Relaxed structures: MgCrO3

In MgCrO3, one Cr atom in 8 was replaced by Sc, Ga or Bi. All runs used one cell of 40 atoms, in which the atoms and the lattice relaxed.

MgCrO3 (R-3), spin-polarized, relaxed in PBEsol:
{"group": "R-3", "cell": {"a": 4.956, "c": 13.684}, "sites": [["Cr", "6c", 0, 0, 0.3441], ["Mg", "6c", 0, 0, 0.1415], ["O", "18f", 0.0156, 0.6391, 0.9221]]}

MgCrO3 (R-3), spin-polarized, relaxed in HSE06 (doubtful: the run may have ended in a false, metastable or unconverged electronic or spin state):
{"group": "R-3", "cell": {"a": 4.968, "c": 13.67}, "sites": [["Cr", "6c", 0, 0, 0.343], ["Mg", "6c", 0, 0, 0.1408], ["O", "18f", 0.0172, 0.381, 0.9224]]}

Sc substituting for Cr in MgCrO3 (R-3), 1 in 8, spin-polarized, relaxed in r2SCAN:
{"group": "R3", "cell": {"a": 10.004, "c": 13.696}, "sites": [["Cr", "3a", 0, 0, 0.6538], ["Cr", "9b", 0.0012, 0.5045, 0.6539], ["Cr", "9b", 0.0012, 0.4983, 0.345], ["Mg", "3a", 0, 0, 0.1424], ["Mg", "3a", 0, 0, 0.8589], ["Mg", "9b", 0.0003, 0.4991, 0.8582], ["Mg", "9b", 0.1663, 0.3374, 0.476], ["O", "9b", 0.0048, 0.6842, 0.0769], ["O", "9b", 0.0079, 0.1832, 0.0748], ["O", "9b", 0.0174, 0.1583, 0.7449], ["O", "9b", 0.0236, 0.3474, 0.5888], ["O", "9b", 0.0239, 0.8485, 0.5878], ["O", "9b", 0.1552, 0.6734, 0.59], ["O", "9b", 0.1643, 0.4731, 0.0819], ["O", "9b", 0.1697, 0.1486, 0.2513], ["Sc", "3a", 0, 0, 0.3564]]}

Sc substituting for Cr in MgCrO3 (R-3), 1 in 8, spin-polarized, relaxed in PBEsol:
{"group": "R3", "cell": {"a": 9.978, "c": 13.697}, "sites": [["Cr", "3a", 0, 0, 0.6548], ["Cr", "9b", 0.0004, 0.5021, 0.6549], ["Cr", "9b", 0.1662, 0.335, 0.6778], ["Mg", "3a", 0, 0, 0.144], ["Mg", "3a", 0, 0, 0.8595], ["Mg", "9b", 0.1662, 0.3337, 0.1926], ["Mg", "9b", 0.1678, 0.3382, 0.4753], ["O", "9b", 0.0053, 0.1813, 0.0744], ["O", "9b", 0.0074, 0.6873, 0.0757], ["O", "9b", 0.0183, 0.1594, 0.7446], ["O", "9b", 0.0221, 0.3485, 0.5894], ["O", "9b", 0.0237, 0.8493, 0.5886], ["O", "9b", 0.1541, 0.676, 0.5886], ["O", "9b", 0.1645, 0.4739, 0.0823], ["O", "9b", 0.1696, 0.1485, 0.251], ["Sc", "3a", 0, 0, 0.3558]]}

Ga substituting for Cr in MgCrO3 (R-3), 1 in 8, spin-polarized, relaxed in r2SCAN:
{"group": "R3", "cell": {"a": 9.952, "c": 13.717}, "sites": [["Cr", "3a", 0, 0, 0.653], ["Cr", "9b", 0.1664, 0.8231, 0.9869], ["Cr", "9b", 0.1685, 0.3436, 0.6782], ["Ga", "3a", 0, 0, 0.3592], ["Mg", "3a", 0, 0, 0.1498], ["Mg", "3a", 0, 0, 0.8579], ["Mg", "9b", 0.1674, 0.3393, 0.1908], ["Mg", "9b", 0.1691, 0.8308, 0.4732], ["O", "9b", 0.0036, 0.1805, 0.0771], ["O", "9b", 0.0134, 0.6519, 0.7447], ["O", "9b", 0.0193, 0.3511, 0.5884], ["O", "9b", 0.0193, 0.1603, 0.7428], ["O", "9b", 0.0233, 0.8514, 0.5892], ["O", "9b", 0.1538, 0.682, 0.5859], ["O", "9b", 0.1613, 0.1517, 0.2551], ["O", "9b", 0.1697, 0.4855, 0.0811]]}

Ga substituting for Cr in MgCrO3 (R-3), 1 in 8, spin-polarized, relaxed in PBEsol:
{"group": "R3", "cell": {"a": 9.933, "c": 13.672}, "sites": [["Cr", "3a", 0, 0, 0.6548], ["Cr", "9b", 0.1657, 0.8294, 0.988], ["Cr", "9b", 0.1663, 0.3367, 0.6776], ["Ga", "3a", 0, 0, 0.3552], ["Mg", "3a", 0, 0, 0.147], ["Mg", "3a", 0, 0, 0.8591], ["Mg", "9b", 0.1669, 0.3359, 0.1917], ["Mg", "9b", 0.1675, 0.3359, 0.4741], ["O", "9b", 0.0067, 0.1849, 0.0764], ["O", "9b", 0.008, 0.6895, 0.0761], ["O", "9b", 0.0173, 0.1597, 0.7443], ["O", "9b", 0.0219, 0.3498, 0.5885], ["O", "9b", 0.024, 0.8496, 0.5889], ["O", "9b", 0.1535, 0.6767, 0.5882], ["O", "9b", 0.1645, 0.149, 0.2537], ["O", "9b", 0.1715, 0.4835, 0.0805]]}

Ga substituting for Cr in MgCrO3 (R-3), 1 in 8, spin-polarized, relaxed in HSE06 (doubtful: the cells may be in different spin or electronic states, so their differences needn't come from the stated change):
{"group": "R3", "cell": {"a": 9.932, "c": 13.737}, "sites": [["Cr", "3a", 0, 0, 0.6509], ["Cr", "9b", 0.166, 0.8216, 0.987], ["Cr", "9b", 0.1681, 0.346, 0.6786], ["Ga", "3a", 0, 0, 0.3601], ["Mg", "3a", 0, 0, 0.1505], ["Mg", "3a", 0, 0, 0.858], ["Mg", "9b", 0.1662, 0.3385, 0.1902], ["Mg", "9b", 0.1704, 0.341, 0.4712], ["O", "9b", 0.0035, 0.1795, 0.0769], ["O", "9b", 0.0128, 0.6507, 0.7445], ["O", "9b", 0.019, 0.3508, 0.5896], ["O", "9b", 0.0202, 0.854, 0.5903], ["O", "9b", 0.0215, 0.16, 0.7423], ["O", "9b", 0.1529, 0.684, 0.586], ["O", "9b", 0.1617, 0.1519, 0.2557], ["O", "9b", 0.1693, 0.4851, 0.0812]]}

Bi substituting for Cr in MgCrO3 (R-3), 1 in 8, spin-polarized, relaxed in r2SCAN:
{"group": "R3", "cell": {"a": 10.082, "c": 13.795}, "sites": [["Bi", "3a", 0, 0, 0.3552], ["Cr", "3a", 0, 0, 0.6522], ["Cr", "9b", 0.0104, 0.5013, 0.3447], ["Cr", "9b", 0.0207, 0.5129, 0.6551], ["Mg", "3a", 0, 0, 0.1404], ["Mg", "3a", 0, 0, 0.8533], ["Mg", "9b", 0.0015, 0.4982, 0.861], ["Mg", "9b", 0.1641, 0.8271, 0.4779], ["O", "9b", 0.0025, 0.6852, 0.0758], ["O", "9b", 0.0113, 0.1588, 0.7427], ["O", "9b", 0.0122, 0.1881, 0.0782], ["O", "9b", 0.0187, 0.8412, 0.5852], ["O", "9b", 0.031, 0.3493, 0.5884], ["O", "9b", 0.1596, 0.6742, 0.5873], ["O", "9b", 0.1597, 0.4728, 0.0831], ["O", "9b", 0.1688, 0.1473, 0.2536]]}

Bi substituting for Cr in MgCrO3 (R-3), 1 in 8, spin-polarized, relaxed in PBEsol:
{"group": "R3", "cell": {"a": 10.049, "c": 13.782}, "sites": [["Bi", "3a", 0, 0, 0.354], ["Cr", "3a", 0, 0, 0.6549], ["Cr", "9b", 0.0029, 0.5048, 0.3443], ["Cr", "9b", 0.0161, 0.5069, 0.6547], ["Mg", "3a", 0, 0, 0.1397], ["Mg", "3a", 0, 0, 0.8561], ["Mg", "9b", 0.0011, 0.4989, 0.8606], ["Mg", "9b", 0.17, 0.8273, 0.4769], ["O", "9b", 0.0035, 0.1808, 0.0754], ["O", "9b", 0.0087, 0.6873, 0.0769], ["O", "9b", 0.0166, 0.1585, 0.7435], ["O", "9b", 0.0214, 0.8466, 0.5879], ["O", "9b", 0.0245, 0.3474, 0.5906], ["O", "9b", 0.1574, 0.4694, 0.0835], ["O", "9b", 0.1576, 0.6762, 0.5863], ["O", "9b", 0.1693, 0.1491, 0.2512]]}

Bi substituting for Cr in MgCrO3 (R-3), 1 in 8, spin-polarized, relaxed in HSE06 (doubtful: the cells may be in different spin or electronic states, so their differences needn't come from the stated change):
{"group": "R3", "cell": {"a": 10.065, "c": 13.804}, "sites": [["Bi", "3a", 0, 0, 0.3544], ["Cr", "3a", 0, 0, 0.6502], ["Cr", "9b", 0.0121, 0.5017, 0.3445], ["Cr", "9b", 0.0224, 0.5145, 0.6556], ["Mg", "3a", 0, 0, 0.1393], ["Mg", "3a", 0, 0, 0.8517], ["Mg", "9b", 0.0019, 0.498, 0.8619], ["Mg", "9b", 0.1631, 0.8276, 0.4775], ["O", "9b", 0.0008, 0.686, 0.0749], ["O", "9b", 0.0115, 0.1604, 0.7423], ["O", "9b", 0.014, 0.1897, 0.0786], ["O", "9b", 0.0199, 0.8392, 0.5848], ["O", "9b", 0.0329, 0.3502, 0.5891], ["O", "9b", 0.1592, 0.672, 0.5878], ["O", "9b", 0.1622, 0.4742, 0.0828], ["O", "9b", 0.1692, 0.1465, 0.255]]}
